Trigonal Mg2Zn5S7 from first principles

The starting structure is that of ZnS (R3m), with 2/7 of the Zn replaced by Mg in one ordered arrangement.

The geometry is from r2SCAN (500 eV cutoff) under symmetry constraints. Single-point runs followed with the hybrid HSE06.

Computing times, on virtual CPUs of a shared AMD EPYC server
Method | k-points | One run
r2SCAN | 7×7×7 | 2.4 min on 1 CPU
CAM-B3LYP | 4×4×4 | 98 s on 4 CPUs
HSE06 | 4×4×4 | 43 s on 4 CPUs
One run is the wall time to compute the 14-atom cell from scratch, at fixed geometry with those k-points, plus any analysis of its bands, orbitals and charges, which differs between methods.

The formation energy's elemental references include the S8 molecule. For the thermal conductivity, force constants were fitted to randomly displaced supercells, with k-meshes of their own, for the phonons' Boltzmann equation with three-phonon, four-phonon and isotope scattering. The crystal is perfect, ordered and at its 0 K volume, and conduction and scattering by electrons are left out. With r2SCAN or PBEsol, half of about 90 measured crystals came within a fifth and nine in ten within a factor of 2, not counting the softest and most anharmonic, for which no value is given. A random alloy can conduct several times less than an ordered one, and tens of times less if its masses differ widely. A learned potential lacks long-range dipole forces, and is typically 10 to 25% from DFT.

Trigonal, R3m (No. 160, hexagonal axes), with a = 3.858 Å, c = 66.561 Å
Mg 3a (0, 0, 0.7129), 3a (0, 0, 0.4300)
S 3a (0, 0, 0.0329), 3a (0, 0, 0.7497), 3a (0, 0, 0.4669), 3a (0, 0, 0.8469), 3a (0, 0, 0.5602), 3a (0, 0, 0.9399), 3a (0, 0, 0.3198)
Zn 3a (0, 0, 0.9978), 3a (0, 0, 0.8119), 3a (0, 0, 0.5250), 3a (0, 0, 0.9048), 3a (0, 0, 0.2846)

Band gap (eV): r2SCAN gives 2.86, HSE06 gives 3.51
Formation energy (eV/atom): r2SCAN gives −1.176
Volume per atom (Å³): r2SCAN gives 20.43
Mean lattice thermal conductivity at 300 K (W/(m K)): r2SCAN gives 16.3

In r2SCAN the gap is direct; the valence edge is mainly S p; the conduction edge is mainly Zn s and S s. CAM-B3LYP typically makes a semiconductor's gap 2.5 eV too wide. The hybrid CAM-B3LYP in a DFT program disagrees on the band gap, giving 6.26 eV.

At 0 K, r2SCAN finds no imaginary vibration at the zone centre.